Relaxed structures: WO3

In WO3, one W atom in 8 was replaced by In or Te. All runs used one cell of 32 atoms, in which the atoms and the lattice relaxed.

In substituting for W in WO3 (P-421m), 1 in 8, spin-polarized, relaxed in r2SCAN:
32
Lattice="-0.0386 0.0386 7.7754 7.6696 0.0136 3.8493 -0.0251 7.7083 3.926" pbc="T T T"
O 1.964 1.878 1.949
W 2.086 1.756 3.699
O 5.729 0.016 3.888
O 0.044 1.898 3.916
O 1.943 3.797 3.916
O 3.867 1.888 3.996
W 5.883 2.077 4.102
W 1.753 5.827 4.117
O 1.526 2.316 5.496
O 5.967 1.964 5.869
O 5.715 5.809 5.857
O 1.875 5.888 5.88
O 3.982 1.917 7.536
In 1.926 1.916 7.606
W 5.585 5.94 7.618
O 1.951 3.971 7.654
O 5.78 3.907 7.828
O 7.618 5.745 7.828
O 3.801 5.821 7.814
O 1.928 7.683 7.922
W 5.684 2.102 7.967
W 1.74 5.667 8.028
O 5.623 1.98 9.729
O 5.703 5.822 9.741
O 1.852 5.583 9.795
O 7.54 1.904 11.503
W 5.585 5.94 11.503
O 1.899 7.568 11.462
O 5.714 3.914 11.713
O 3.794 5.776 11.697
O 7.611 5.811 11.713
O 5.749 7.731 11.697

Te substituting for W in WO3 (P-421m), 1 in 8, relaxed in r2SCAN:
32
Lattice="-0.0067 0.0067 7.6434 7.5964 0.0025 3.815 -0.0042 7.6031 3.8284" pbc="T T T"
O 1.882 1.918 1.968
O 1.908 0.004 3.85
O 3.796 1.891 3.85
W 1.784 2.016 3.867
O 1.898 3.837 3.852
O 0.024 5.694 3.859
O 1.909 5.73 5.737
O 5.711 5.687 5.74
O 1.869 1.931 5.762
O 5.655 1.892 5.752
W 5.579 1.769 7.519
W 5.834 5.565 7.516
W 2.042 5.794 7.515
O 1.873 0.066 7.681
O 3.733 1.927 7.681
O 7.559 1.904 7.667
Te 1.809 1.99 7.694
O 5.702 3.778 7.674
O 1.871 3.853 7.7
O 0.009 5.723 7.672
O 3.829 5.713 7.665
O 5.685 7.569 7.665
O 5.666 1.893 9.552
O 1.904 5.748 9.581
O 5.699 5.7 9.562
W 5.602 1.76 11.33
W 5.836 5.562 11.336
W 2.026 5.823 11.347
O 7.543 1.931 11.515
O 5.673 3.793 11.487
O 3.803 5.744 11.497
O 5.654 7.595 11.497
